Relaxed structures: ZnS

In ZnS, one Zn atom in 24 (site 1 of 3) was replaced by Cd, Au or Hg. All runs used one cell of 48 atoms, in which the atoms and the lattice relaxed.

ZnS (P63mc), relaxed in r2SCAN+D3(BJ):
{"group": "P6_3mc", "cell": {"a": 3.79, "c": 18.595}, "sites": [["S", "2a", 0, 0, 0.1252], ["S", "2b", "1/3", "2/3", 0.2917], ["S", "2b", "1/3", "2/3", 0.9582], ["Zn", "2a", 0, 0, 0.0001], ["Zn", "2b", "1/3", "2/3", 0.1669], ["Zn", "2b", "1/3", "2/3", 0.8333]]}

ZnS (P63mc), relaxed in r2SCANh:
{"group": "P6_3mc", "cell": {"a": 3.81, "c": 18.694}, "sites": [["S", "2a", 0, 0, 0.3748], ["S", "2b", "1/3", "2/3", 0.0418], ["S", "2b", "1/3", "2/3", 0.7083], ["Zn", "2a", 0, 0, 0.4999], ["Zn", "2b", "1/3", "2/3", 0.1667], ["Zn", "2b", "1/3", "2/3", 0.8331]]}

Cd substituting for Zn (site 1 of 3) in ZnS (P63mc), 1 in 24, relaxed in r2SCAN:
{"group": "P3m1", "cell": {"a": 7.647, "c": 18.76}, "sites": [["Cd", "1a", 0, 0, 0.9978], ["S", "1a", 0, 0, 0.3749], ["S", "1a", 0, 0, 0.8647], ["S", "1b", "1/3", "2/3", 0.2123], ["S", "1b", "1/3", "2/3", 0.54], ["S", "1c", "2/3", "1/3", 0.0414], ["S", "1c", "2/3", "1/3", 0.7083], ["S", "3d", 0.0004, 0.5002, 0.8748], ["S", "3d", 0.1678, 0.3355, 0.7062], ["S", "3d", 0.175, 0.35, 0.0456], ["S", "3d", 0.3333, 0.1666, 0.5417], ["S", "3d", 0.3339, 0.167, 0.2089], ["S", "3d", 0.5006, 0.0012, 0.3754], ["Zn", "1a", 0, 0, 0.4999], ["Zn", "1b", "1/3", "2/3", 0.3361], ["Zn", "1b", "1/3", "2/3", 0.6639], ["Zn", "1c", "2/3", "1/3", 0.1666], ["Zn", "1c", "2/3", "1/3", 0.8331], ["Zn", "3d", 0.0003, 0.5002, 0], ["Zn", "3d", 0.168, 0.336, 0.1695], ["Zn", "3d", 0.169, 0.3379, 0.8306], ["Zn", "3d", 0.3336, 0.1668, 0.3335], ["Zn", "3d", 0.3337, 0.1668, 0.6663], ["Zn", "3d", 0.5006, 0.0012, 0.5]]}

Cd substituting for Zn (site 1 of 3) in ZnS (P63mc), 1 in 24, relaxed in PBEsol:
{"group": "P3m1", "cell": {"a": 7.6, "c": 18.642}, "sites": [["Cd", "1a", 0, 0, 0.998], ["S", "1a", 0, 0, 0.3749], ["S", "1a", 0, 0, 0.865], ["S", "1b", "1/3", "2/3", 0.2123], ["S", "1b", "1/3", "2/3", 0.54], ["S", "1c", "2/3", "1/3", 0.0414], ["S", "1c", "2/3", "1/3", 0.7083], ["S", "3d", 0.0003, 0.5002, 0.8747], ["S", "3d", 0.1677, 0.3355, 0.7063], ["S", "3d", 0.1749, 0.3499, 0.0455], ["S", "3d", 0.3332, 0.1666, 0.5417], ["S", "3d", 0.3339, 0.167, 0.2089], ["S", "3d", 0.5006, 0.0013, 0.3754], ["Zn", "1a", 0, 0, 0.4999], ["Zn", "1b", "1/3", "2/3", 0.3361], ["Zn", "1b", "1/3", "2/3", 0.664], ["Zn", "1c", "2/3", "1/3", 0.1666], ["Zn", "1c", "2/3", "1/3", 0.833], ["Zn", "3d", 0, 0.5, 0.9999], ["Zn", "3d", 0.168, 0.3359, 0.1694], ["Zn", "3d", 0.1689, 0.3379, 0.8307], ["Zn", "3d", 0.3336, 0.1668, 0.3335], ["Zn", "3d", 0.3336, 0.1668, 0.6663], ["Zn", "3d", 0.5006, 0.0013, 0.5]]}

Cd substituting for Zn (site 1 of 3) in ZnS (P63mc), 1 in 24, relaxed in r2SCAN+D3(BJ):
{"group": "P3m1", "cell": {"a": 7.608, "c": 18.667}, "sites": [["Cd", "1a", 0, 0, 0.9976], ["S", "1a", 0, 0, 0.3749], ["S", "1a", 0, 0, 0.8645], ["S", "1b", "1/3", "2/3", 0.2124], ["S", "1b", "1/3", "2/3", 0.5399], ["S", "1c", "2/3", "1/3", 0.0415], ["S", "1c", "2/3", "1/3", 0.7083], ["S", "3d", 0.0004, 0.5002, 0.8748], ["S", "3d", 0.1678, 0.3356, 0.7062], ["S", "3d", 0.175, 0.35, 0.0456], ["S", "3d", 0.3332, 0.1666, 0.5418], ["S", "3d", 0.334, 0.167, 0.2089], ["S", "3d", 0.5007, 0.0013, 0.3755], ["Zn", "1a", 0, 0, 0.4999], ["Zn", "1b", "1/3", "2/3", 0.3362], ["Zn", "1b", "1/3", "2/3", 0.6638], ["Zn", "1c", "2/3", "1/3", 0.1666], ["Zn", "1c", "2/3", "1/3", 0.8331], ["Zn", "3d", 0.0002, 0.5001, 0], ["Zn", "3d", 0.168, 0.336, 0.1695], ["Zn", "3d", 0.1691, 0.3382, 0.8305], ["Zn", "3d", 0.3336, 0.1668, 0.3335], ["Zn", "3d", 0.3337, 0.1668, 0.6663], ["Zn", "3d", 0.5007, 0.0014, 0.5]]}

Cd substituting for Zn (site 1 of 3) in ZnS (P63mc), 1 in 24, relaxed in r2SCANh:
{"group": "P3m1", "cell": {"a": 7.648, "c": 18.765}, "sites": [["Cd", "1a", 0, 0, 0.9979], ["S", "1a", 0, 0, 0.3749], ["S", "1a", 0, 0, 0.865], ["S", "1b", "1/3", "2/3", 0.2122], ["S", "1b", "1/3", "2/3", 0.54], ["S", "1c", "2/3", "1/3", 0.0414], ["S", "1c", "2/3", "1/3", 0.7083], ["S", "3d", 0.0004, 0.5002, 0.8747], ["S", "3d", 0.1677, 0.3355, 0.7063], ["S", "3d", 0.1748, 0.3497, 0.0455], ["S", "3d", 0.3333, 0.1666, 0.5417], ["S", "3d", 0.3339, 0.167, 0.2089], ["S", "3d", 0.5006, 0.0012, 0.3754], ["Zn", "1a", 0, 0, 0.4999], ["Zn", "1b", "1/3", "2/3", 0.3361], ["Zn", "1b", "1/3", "2/3", 0.664], ["Zn", "1c", "2/3", "1/3", 0.1666], ["Zn", "1c", "2/3", "1/3", 0.8331], ["Zn", "3d", 0.0003, 0.5002, 0], ["Zn", "3d", 0.168, 0.336, 0.1694], ["Zn", "3d", 0.1689, 0.3378, 0.8306], ["Zn", "3d", 0.3336, 0.1668, 0.3336], ["Zn", "3d", 0.3337, 0.1668, 0.6663], ["Zn", "3d", 0.5006, 0.0012, 0.5]]}

Cd substituting for Zn (site 1 of 3) in ZnS (P63mc), 1 in 24, relaxed in HSE06:
{"group": "P3m1", "cell": {"a": 7.697, "c": 18.874}, "sites": [["Cd", "1a", 0, 0, 0.9983], ["S", "1a", 0, 0, 0.3749], ["S", "1a", 0, 0, 0.8656], ["S", "1b", "1/3", "2/3", 0.212], ["S", "1b", "1/3", "2/3", 0.5401], ["S", "1c", "2/3", "1/3", 0.0414], ["S", "1c", "2/3", "1/3", 0.7083], ["S", "3d", 0.0004, 0.5002, 0.8747], ["S", "3d", 0.1676, 0.3352, 0.7064], ["S", "3d", 0.1746, 0.3491, 0.0452], ["S", "3d", 0.3333, 0.1666, 0.5416], ["S", "3d", 0.3339, 0.1669, 0.2089], ["S", "3d", 0.5006, 0.0011, 0.3754], ["Zn", "1a", 0, 0, 0.4999], ["Zn", "1b", "1/3", "2/3", 0.3359], ["Zn", "1b", "1/3", "2/3", 0.6642], ["Zn", "1c", "2/3", "1/3", 0.1666], ["Zn", "1c", "2/3", "1/3", 0.8331], ["Zn", "3d", 0.0003, 0.5002, 0], ["Zn", "3d", 0.168, 0.3359, 0.1693], ["Zn", "3d", 0.1687, 0.3373, 0.8308], ["Zn", "3d", 0.3336, 0.1668, 0.3336], ["Zn", "3d", 0.3337, 0.1668, 0.6663], ["Zn", "3d", 0.5005, 0.0011, 0.5]]}

Au substituting for Zn (site 1 of 3) in ZnS (P63mc), 1 in 24, spin-polarized, relaxed in r2SCAN:
{"group": "P3m1", "cell": {"a": 7.62, "c": 18.786}, "sites": [["Au", "1a", 0, 0, 0.9982], ["S", "1a", 0, 0, 0.375], ["S", "1a", 0, 0, 0.8672], ["S", "1b", "1/3", "2/3", 0.2123], ["S", "1b", "1/3", "2/3", 0.5403], ["S", "1c", "2/3", "1/3", 0.0417], ["S", "1c", "2/3", "1/3", 0.7086], ["S", "3d", 0.0008, 0.5004, 0.8748], ["S", "3d", 0.1677, 0.3354, 0.7066], ["S", "3d", 0.173, 0.346, 0.0453], ["S", "3d", 0.3333, 0.1666, 0.5419], ["S", "3d", 0.3337, 0.1669, 0.2088], ["S", "3d", 0.5006, 0.0013, 0.3755], ["Zn", "1a", 0, 0, 0.4999], ["Zn", "1b", "1/3", "2/3", 0.336], ["Zn", "1b", "1/3", "2/3", 0.6641], ["Zn", "1c", "2/3", "1/3", 0.1666], ["Zn", "1c", "2/3", "1/3", 0.8331], ["Zn", "3d", 0.1674, 0.3349, 0.8309], ["Zn", "3d", 0.168, 0.336, 0.1689], ["Zn", "3d", 0.3335, 0.1667, 0.3333], ["Zn", "3d", 0.3335, 0.1668, 0.6664], ["Zn", "3d", 0.5002, 0.0004, 0.9991], ["Zn", "3d", 0.5006, 0.0012, 0.5]]}

Au substituting for Zn (site 1 of 3) in ZnS (P63mc), 1 in 24, spin-polarized, relaxed in PBEsol:
{"group": "P3m1", "cell": {"a": 7.572, "c": 18.665}, "sites": [["Au", "1a", 0, 0, 0.9984], ["S", "1a", 0, 0, 0.375], ["S", "1a", 0, 0, 0.868], ["S", "1b", "1/3", "2/3", 0.2122], ["S", "1b", "1/3", "2/3", 0.5403], ["S", "1c", "2/3", "1/3", 0.0417], ["S", "1c", "2/3", "1/3", 0.7086], ["S", "3d", 0.0009, 0.5004, 0.8748], ["S", "3d", 0.1677, 0.3353, 0.7067], ["S", "3d", 0.1724, 0.3448, 0.045], ["S", "3d", 0.3332, 0.1666, 0.5419], ["S", "3d", 0.3336, 0.1668, 0.2087], ["S", "3d", 0.5007, 0.0014, 0.3755], ["Zn", "1a", 0, 0, 0.4998], ["Zn", "1b", "1/3", "2/3", 0.336], ["Zn", "1b", "1/3", "2/3", 0.6641], ["Zn", "1c", "2/3", "1/3", 0.1665], ["Zn", "1c", "2/3", "1/3", 0.8332], ["Zn", "3d", 0.0001, 0.5, 0.9992], ["Zn", "3d", 0.1674, 0.3348, 0.831], ["Zn", "3d", 0.1681, 0.3361, 0.1686], ["Zn", "3d", 0.3334, 0.1667, 0.3332], ["Zn", "3d", 0.3335, 0.1668, 0.6664], ["Zn", "3d", 0.5006, 0.0013, 0.4999]]}

Au substituting for Zn (site 1 of 3) in ZnS (P63mc), 1 in 24, spin-polarized, relaxed in r2SCAN+D3(BJ):
{"group": "P3m1", "cell": {"a": 7.58, "c": 18.692}, "sites": [["Au", "1a", 0, 0, 0.9979], ["S", "1a", 0, 0, 0.375], ["S", "1a", 0, 0, 0.867], ["S", "1b", "1/3", "2/3", 0.2124], ["S", "1b", "1/3", "2/3", 0.5402], ["S", "1c", "2/3", "1/3", 0.0417], ["S", "1c", "2/3", "1/3", 0.7086], ["S", "3d", 0.0008, 0.5004, 0.8748], ["S", "3d", 0.1678, 0.3355, 0.7066], ["S", "3d", 0.173, 0.346, 0.0453], ["S", "3d", 0.3332, 0.1666, 0.5419], ["S", "3d", 0.3337, 0.1669, 0.2088], ["S", "3d", 0.5007, 0.0014, 0.3755], ["Zn", "1a", 0, 0, 0.4998], ["Zn", "1b", "1/3", "2/3", 0.3361], ["Zn", "1b", "1/3", "2/3", 0.664], ["Zn", "1c", "2/3", "1/3", 0.1665], ["Zn", "1c", "2/3", "1/3", 0.8331], ["Zn", "3d", 0.1676, 0.3352, 0.8308], ["Zn", "3d", 0.168, 0.336, 0.1689], ["Zn", "3d", 0.3334, 0.1667, 0.3333], ["Zn", "3d", 0.3335, 0.1668, 0.6664], ["Zn", "3d", 0.5002, 0.0003, 0.9991], ["Zn", "3d", 0.5007, 0.0013, 0.4999]]}

Hg substituting for Zn (site 1 of 3) in ZnS (P63mc), 1 in 24, relaxed in r2SCAN:
{"group": "P3m1", "cell": {"a": 7.649, "c": 18.768}, "sites": [["Hg", "1a", 0, 0, 0.997], ["S", "1a", 0, 0, 0.375], ["S", "1a", 0, 0, 0.8634], ["S", "1b", "1/3", "2/3", 0.2126], ["S", "1b", "1/3", "2/3", 0.5399], ["S", "1c", "2/3", "1/3", 0.0415], ["S", "1c", "2/3", "1/3", 0.7083], ["S", "3d", 0.0004, 0.5002, 0.8748], ["S", "3d", 0.1679, 0.3357, 0.7061], ["S", "3d", 0.1761, 0.3523, 0.046], ["S", "3d", 0.3332, 0.1666, 0.5417], ["S", "3d", 0.334, 0.167, 0.209], ["S", "3d", 0.5007, 0.0013, 0.3755], ["Zn", "1a", 0, 0, 0.4999], ["Zn", "1b", "1/3", "2/3", 0.3363], ["Zn", "1b", "1/3", "2/3", 0.6637], ["Zn", "1c", "2/3", "1/3", 0.1666], ["Zn", "1c", "2/3", "1/3", 0.833], ["Zn", "3d", 0.168, 0.3359, 0.1698], ["Zn", "3d", 0.1694, 0.3388, 0.8304], ["Zn", "3d", 0.3336, 0.1668, 0.3336], ["Zn", "3d", 0.3337, 0.1669, 0.6663], ["Zn", "3d", 0.5001, 0.0002, 0], ["Zn", "3d", 0.5007, 0.0013, 0.5]]}

Hg substituting for Zn (site 1 of 3) in ZnS (P63mc), 1 in 24, relaxed in PBEsol:
{"group": "P3m1", "cell": {"a": 7.602, "c": 18.649}, "sites": [["Hg", "1a", 0, 0, 0.9974], ["S", "1a", 0, 0, 0.3749], ["S", "1a", 0, 0, 0.8638], ["S", "1b", "1/3", "2/3", 0.2126], ["S", "1b", "1/3", "2/3", 0.5399], ["S", "1c", "2/3", "1/3", 0.0415], ["S", "1c", "2/3", "1/3", 0.7083], ["S", "3d", 0.0003, 0.5001, 0.8747], ["S", "3d", 0.1678, 0.3356, 0.7062], ["S", "3d", 0.1761, 0.3522, 0.0459], ["S", "3d", 0.3332, 0.1666, 0.5417], ["S", "3d", 0.334, 0.167, 0.209], ["S", "3d", 0.5007, 0.0014, 0.3755], ["Zn", "1a", 0, 0, 0.4998], ["Zn", "1b", "1/3", "2/3", 0.3363], ["Zn", "1b", "1/3", "2/3", 0.6637], ["Zn", "1c", "2/3", "1/3", 0.1666], ["Zn", "1c", "2/3", "1/3", 0.8329], ["Zn", "3d", 0.168, 0.3359, 0.1697], ["Zn", "3d", 0.1693, 0.3386, 0.8305], ["Zn", "3d", 0.3336, 0.1668, 0.3335], ["Zn", "3d", 0.3337, 0.1668, 0.6663], ["Zn", "3d", 0.5003, 0.0005, 0.9998], ["Zn", "3d", 0.5007, 0.0014, 0.5]]}

Hg substituting for Zn (site 1 of 3) in ZnS (P63mc), 1 in 24, relaxed in r2SCAN+D3(BJ):
{"group": "P3m1", "cell": {"a": 7.609, "c": 18.674}, "sites": [["Hg", "1a", 0, 0, 0.9967], ["S", "1a", 0, 0, 0.375], ["S", "1a", 0, 0, 0.8631], ["S", "1b", "1/3", "2/3", 0.2127], ["S", "1b", "1/3", "2/3", 0.5398], ["S", "1c", "2/3", "1/3", 0.0415], ["S", "1c", "2/3", "1/3", 0.7084], ["S", "3d", 0.0003, 0.5002, 0.8749], ["S", "3d", 0.1679, 0.3358, 0.7061], ["S", "3d", 0.1761, 0.3523, 0.0461], ["S", "3d", 0.3332, 0.1666, 0.5418], ["S", "3d", 0.334, 0.167, 0.209], ["S", "3d", 0.5007, 0.0014, 0.3755], ["Zn", "1a", 0, 0, 0.4999], ["Zn", "1b", "1/3", "2/3", 0.3364], ["Zn", "1b", "1/3", "2/3", 0.6635], ["Zn", "1c", "2/3", "1/3", 0.1666], ["Zn", "1c", "2/3", "1/3", 0.833], ["Zn", "3d", 0.168, 0.3359, 0.1698], ["Zn", "3d", 0.1696, 0.3391, 0.8304], ["Zn", "3d", 0.3336, 0.1668, 0.3336], ["Zn", "3d", 0.3337, 0.1669, 0.6663], ["Zn", "3d", 0.5002, 0.0003, 0], ["Zn", "3d", 0.5007, 0.0015, 0.5]]}

Hg substituting for Zn (site 1 of 3) in ZnS (P63mc), 1 in 24, relaxed in r2SCANh:
{"group": "P3m1", "cell": {"a": 7.65, "c": 18.771}, "sites": [["Hg", "1a", 0, 0, 0.9973], ["S", "1a", 0, 0, 0.3749], ["S", "1a", 0, 0, 0.8639], ["S", "1b", "1/3", "2/3", 0.2125], ["S", "1b", "1/3", "2/3", 0.5399], ["S", "1c", "2/3", "1/3", 0.0415], ["S", "1c", "2/3", "1/3", 0.7083], ["S", "3d", 0.0004, 0.5002, 0.8748], ["S", "3d", 0.1678, 0.3356, 0.7062], ["S", "3d", 0.1759, 0.3519, 0.0459], ["S", "3d", 0.3332, 0.1666, 0.5417], ["S", "3d", 0.334, 0.167, 0.209], ["S", "3d", 0.5006, 0.0013, 0.3755], ["Zn", "1a", 0, 0, 0.4999], ["Zn", "1b", "1/3", "2/3", 0.3362], ["Zn", "1b", "1/3", "2/3", 0.6638], ["Zn", "1c", "2/3", "1/3", 0.1666], ["Zn", "1c", "2/3", "1/3", 0.8331], ["Zn", "3d", 0.1679, 0.3359, 0.1697], ["Zn", "3d", 0.1692, 0.3385, 0.8305], ["Zn", "3d", 0.3336, 0.1668, 0.3336], ["Zn", "3d", 0.3337, 0.1668, 0.6663], ["Zn", "3d", 0.5001, 0.0003, 0.9999], ["Zn", "3d", 0.5006, 0.0013, 0.5]]}

Hg substituting for Zn (site 1 of 3) in ZnS (P63mc), 1 in 24, relaxed in HSE06:
{"group": "P3m1", "cell": {"a": 7.699, "c": 18.879}, "sites": [["Hg", "1a", 0, 0, 0.998], ["S", "1a", 0, 0, 0.3749], ["S", "1a", 0, 0, 0.8649], ["S", "1b", "1/3", "2/3", 0.2122], ["S", "1b", "1/3", "2/3", 0.5401], ["S", "1c", "2/3", "1/3", 0.0414], ["S", "1c", "2/3", "1/3", 0.7082], ["S", "3d", 0.0004, 0.5002, 0.8746], ["S", "3d", 0.1677, 0.3353, 0.7063], ["S", "3d", 0.1756, 0.3511, 0.0455], ["S", "3d", 0.3333, 0.1666, 0.5416], ["S", "3d", 0.3339, 0.167, 0.2089], ["S", "3d", 0.5006, 0.0012, 0.3754], ["Zn", "1a", 0, 0, 0.4998], ["Zn", "1b", "1/3", "2/3", 0.3361], ["Zn", "1b", "1/3", "2/3", 0.6641], ["Zn", "1c", "2/3", "1/3", 0.1667], ["Zn", "1c", "2/3", "1/3", 0.8331], ["Zn", "3d", 0.1679, 0.3358, 0.1695], ["Zn", "3d", 0.1689, 0.3378, 0.8308], ["Zn", "3d", 0.3336, 0.1668, 0.3337], ["Zn", "3d", 0.3337, 0.1668, 0.6663], ["Zn", "3d", 0.5001, 0.0003, 0.9998], ["Zn", "3d", 0.5006, 0.0011, 0.5]]}
